Relaxed structures: Mg2CdZn2O5

The amount of Fe in Mg2CdZn2O5 was varied, by putting it in place of one Zn atom (site 2 of 2) in cells of 30 and 20 atoms. In each cell the atoms and the lattice relaxed.

Mg2CdZn2O5 (R3m), relaxed in r2SCAN (VASP):
{"group": "R3m", "cell": {"a": 3.277, "c": 40.806}, "sites": [["Cd", "3a", 0, 0, 0.0019], ["Mg", "3a", 0, 0, 0.1982], ["Mg", "3a", 0, 0, 0.4041], ["O", "3a", 0, 0, 0.0561], ["O", "3a", 0, 0, 0.2464], ["O", "3a", 0, 0, 0.4522], ["O", "3a", 0, 0, 0.6435], ["O", "3a", 0, 0, 0.85], ["Zn", "3a", 0, 0, 0.5958], ["Zn", "3a", 0, 0, 0.8018]]}

Fe substituting for Zn (site 2 of 2) in Mg2CdZn2O5 (R3m), 16.7% Fe, spin-polarized, relaxed in r2SCAN (VASP) (doubtful: the k-mesh, or the interpolation on it, may be too coarse):
30
Lattice="4.9152 2.8378 0.0108 4.9097 -2.8282 0.0054 -1.6607 -0.9588 -13.658" pbc="T T T"
Cd 4.91 -0.94 -13.55
Cd 3.259 -3.778 -13.545
Cd 1.627 -0.952 -13.545
O 1.62 -0.955 -11.327
O 4.897 -0.948 -11.328
O 8.168 -0.945 -11.316
Mg 3.258 -1.894 -10.74
Mg 1.621 0.936 -10.74
Mg 4.896 0.939 -10.734
O 3.25 -1.899 -8.766
O 1.616 0.932 -8.765
O 4.89 0.937 -8.76
Zn 4.886 -2.841 -8.123
Zn 3.253 -0.011 -8.123
Zn 6.526 -0.008 -8.118
O 4.894 -2.836 -6.136
O 3.261 -0.006 -6.136
O 6.533 -0.004 -6.131
Mg 1.621 -0.951 -5.568
Mg 4.898 -0.947 -5.551
Mg 3.262 1.882 -5.563
O 1.657 -0.969 -3.585
O 4.881 -0.957 -3.563
O 8.174 -0.906 -3.574
Fe 3.262 -1.892 -2.904
Zn 1.634 0.939 -2.876
Zn 4.905 0.949 -2.871
O 3.296 -1.872 -1.032
O 1.65 0.95 -0.958
O 4.923 0.957 -0.953

Fe substituting for Zn (site 2 of 2) in Mg2CdZn2O5 (R3m), 16.7% Fe, spin-polarized, relaxed in PBEsol (VASP) (doubtful: the k-mesh, or the interpolation on it, may be too coarse):
30
Lattice="4.9143 2.8373 0.0033 4.913 -2.835 0.0017 -1.6449 -0.9497 -13.6156" pbc="T T T"
Cd 1.635 -0.96 -13.513
Cd 4.921 -0.94 -13.512
Cd 8.175 -0.938 -13.509
O 1.635 -0.95 -11.31
O 4.913 -0.944 -11.309
O 8.184 -0.943 -11.307
Mg 3.274 -1.891 -10.721
Mg 1.635 0.943 -10.722
Mg 4.91 0.946 -10.72
O 3.271 -1.893 -8.738
O 1.634 0.942 -8.739
O 4.909 0.945 -8.738
Zn -0.004 -0.003 -8.104
Zn 3.271 -0.002 -8.102
Zn 6.546 -0.002 -8.102
O -0.004 -0.004 -6.12
O 3.27 -0.001 -6.118
O 6.544 -0.003 -6.117
Mg 1.633 -0.949 -5.551
Mg 4.907 -0.948 -5.547
Mg 8.184 -0.946 -5.547
O 1.665 -0.967 -3.553
O 8.184 -0.909 -3.55
O 4.876 -0.966 -3.549
Fe 3.269 -1.894 -2.909
Zn 1.633 0.942 -2.863
Zn 4.908 0.944 -2.861
O 3.279 -1.888 -1.051
O 1.643 0.948 -0.945
O 4.918 0.949 -0.944

Fe substituting for Zn (site 2 of 2) in Mg2CdZn2O5 (R3m), 25% Fe, spin-polarized, relaxed in r2SCAN (VASP) (doubtful: the k-mesh, or the interpolation on it, may be too coarse):
20
Lattice="-3.2695 0 0 1.6347 2.8314 0 1.6347 0.9438 -27.3519" pbc="T T T"
Cd -1.635 0.944 -27.222
O -1.635 0.944 -25.012
Mg 1.635 2.831 -24.398
O 1.635 2.831 -22.434
Zn 0 1.888 -21.762
O 0 1.888 -19.792
Mg -1.635 0.944 -19.189
O -1.635 0.944 -17.221
Zn 1.635 2.831 -16.567
O 1.635 2.831 -14.619
Cd 0 1.888 -13.596
O 0 1.888 -11.367
Mg -1.635 0.944 -10.798
O -1.635 0.944 -8.818
Zn 1.635 2.831 -8.186
O 1.635 2.831 -6.193
Mg 0 1.888 -5.625
O 0 1.888 -3.63
Fe -1.635 0.944 -2.899
O -1.635 0.944 -1.03

Fe substituting for Zn (site 2 of 2) in Mg2CdZn2O5 (R3m), 25% Fe, spin-polarized, relaxed in PBEsol (VASP) (doubtful: the k-mesh, or the interpolation on it, may be too coarse):
20
Lattice="-3.2729 0 0 1.6364 2.8344 0 1.6364 0.9448 -27.2444" pbc="T T T"
Cd -1.636 0.945 -27.132
O -1.636 0.945 -24.944
Mg 1.636 2.834 -24.33
O 1.636 2.834 -22.364
Zn 0 1.89 -21.698
O 0 1.89 -19.735
Mg -1.636 0.945 -19.128
O -1.636 0.945 -17.155
Zn 1.636 2.834 -16.507
O 1.636 2.834 -14.56
Cd 0 1.89 -13.541
O 0 1.89 -11.326
Mg -1.636 0.945 -10.752
O -1.636 0.945 -8.763
Zn 1.636 2.834 -8.131
O 1.636 2.834 -6.144
Mg 0 1.89 -5.575
O 0 1.89 -3.573
Fe -1.636 0.945 -2.885
O -1.636 0.945 -1.013
